Relaxed structures: In4Se3S

Biaxial strain was applied to In4Se3S in the (0001) plane. Positive strain is tensile. The atoms and the rest of the lattice relaxed, so that the only stress is the imposed one.

In4Se3S (P3m1), -2.4% biaxial strain in the (0001) plane, relaxed in PBE+D3(BJ) (VASP):
{"group": "P3m1", "cell": {"a": 3.903, "c": 16.776}, "sites": [["In", "1b", "1/3", "2/3", 0.4148], ["In", "1b", "1/3", "2/3", 0.5809], ["In", "1c", "2/3", "1/3", 0.088], ["In", "1c", "2/3", "1/3", 0.9217], ["S", "1a", 0, 0, 0.158], ["Se", "1a", 0, 0, 0.8406], ["Se", "1c", "2/3", "1/3", 0.334], ["Se", "1c", "2/3", "1/3", 0.662]]}

In4Se3S (P3m1), -1.2% biaxial strain in the (0001) plane, relaxed in PBE+D3(BJ) (VASP):
{"group": "P3m1", "cell": {"a": 3.951, "c": 16.63}, "sites": [["In", "1b", "1/3", "2/3", 0.4139], ["In", "1b", "1/3", "2/3", 0.5815], ["In", "1c", "2/3", "1/3", 0.0891], ["In", "1c", "2/3", "1/3", 0.921], ["S", "1a", 0, 0, 0.1579], ["Se", "1a", 0, 0, 0.8409], ["Se", "1c", "2/3", "1/3", 0.334], ["Se", "1c", "2/3", "1/3", 0.6617]]}

In4Se3S (P3m1), +1.2% biaxial strain in the (0001) plane, relaxed in PBE+D3(BJ) (VASP):
{"group": "P3m1", "cell": {"a": 4.047, "c": 16.316}, "sites": [["In", "1b", "1/3", "2/3", 0.4118], ["In", "1b", "1/3", "2/3", 0.583], ["In", "1c", "2/3", "1/3", 0.0913], ["In", "1c", "2/3", "1/3", 0.9197], ["S", "1a", 0, 0, 0.1577], ["Se", "1a", 0, 0, 0.8413], ["Se", "1c", "2/3", "1/3", 0.3338], ["Se", "1c", "2/3", "1/3", 0.6615]]}

In4Se3S (P3m1), +2.4% biaxial strain in the (0001) plane, relaxed in PBE+D3(BJ) (VASP):
{"group": "P3m1", "cell": {"a": 4.095, "c": 16.119}, "sites": [["In", "1b", "1/3", "2/3", 0.4104], ["In", "1b", "1/3", "2/3", 0.584], ["In", "1c", "2/3", "1/3", 0.0929], ["In", "1c", "2/3", "1/3", 0.9188], ["S", "1a", 0, 0, 0.1579], ["Se", "1a", 0, 0, 0.8413], ["Se", "1c", "2/3", "1/3", 0.3332], ["Se", "1c", "2/3", "1/3", 0.6615]]}

In4Se3S (P3m1), +2.4% biaxial strain in the (0001) plane, other dimensions held, relaxed in PBE+D3(BJ) (VASP):
{"group": "P3m1", "cell": {"a": 4.095, "c": 16.478}, "sites": [["In", "1b", "1/3", "2/3", 0.4123], ["In", "1b", "1/3", "2/3", 0.5827], ["In", "1c", "2/3", "1/3", 0.0908], ["In", "1c", "2/3", "1/3", 0.92], ["S", "1a", 0, 0, 0.1551], ["Se", "1a", 0, 0, 0.8437], ["Se", "1c", "2/3", "1/3", 0.3362], ["Se", "1c", "2/3", "1/3", 0.6591]]}
